Computed properties of Pb5CdS3Se3 (Pmm2)

The starting structure is that of PbS (Fm-3m), with 1/2 of the S replaced by Se and 1/6 of the Pb replaced by Cd in one ordered arrangement.

Structure relaxed by PBEsol in our DFT code. Also run on that structure: the hybrid HSE06 (VASP). Relaxed separately: the machine-learned potential PET-OMat-S.

Computing times, on virtual CPUs of a shared AMD EPYC server
Method | k-points | One run
PBEsol (our DFT code) | 7×5×3 | 86 s on 1 CPU
r2SCAN (our DFT code) | 7×5×3 | 73 s on 1 CPU
TASK (VASP) | 7×5×3 | not given
HSEsol (VASP) | 4×3×2 | not given
HSE06 (VASP) | 4×3×2 | not given
PET-OMat-S | n/a | under 1 s on 1 CPU
One run is the wall time to compute the 12-atom cell from scratch, at fixed geometry with those k-points, plus any analysis of its bands, orbitals and charges, which differs between methods.

Spin-orbit coupling is left out of the properties listed below, though the crystal holds Pb. The formation energy's elemental references include the S8 molecule.

The crystal is orthorhombic (Pmm2). Its primitive cell in extended XYZ format, in Å:
12
Lattice="4.1766 0 0 0 5.9468 0 0 0 12.5519" pbc="T T T"
S 2.088 0 10.457
S 0 2.973 0.211
S 2.088 0 6.307
Se 0 2.973 3.933
Se 0 2.973 8.405
Se 2.088 0 2.09
Cd 2.088 2.973 1.981
Pb 0 0 12.539
Pb 0 0 4.22
Pb 2.088 2.973 6.195
Pb 0 0 8.381
Pb 2.088 2.973 10.592

At 0 K, PBEsol finds no imaginary vibration at the zone centre, though r2SCAN in our DFT code finds it unstable, with imaginary vibration at the zone centre (down to 47i cm⁻¹).

Band gap (eV): PBEsol gives 0.04, HSE06 gives 0.53
Formation energy (eV/atom): PBEsol gives −0.528, PET-OMat-S gives −0.531
Volume per atom (Å³): PBEsol gives 25.98, PET-OMat-S gives 27.46
Highest TO phonon at Γ (cm⁻¹): PBEsol gives 219, PET-OMat-S gives 208

The PBEsol gap is so narrow that the bands may be crossed or inverted. TASK in the program VASP disagrees on the band gap, giving 1.15 eV. r2SCAN in our DFT code disagrees on the formation energy, giving −0.669 eV/atom.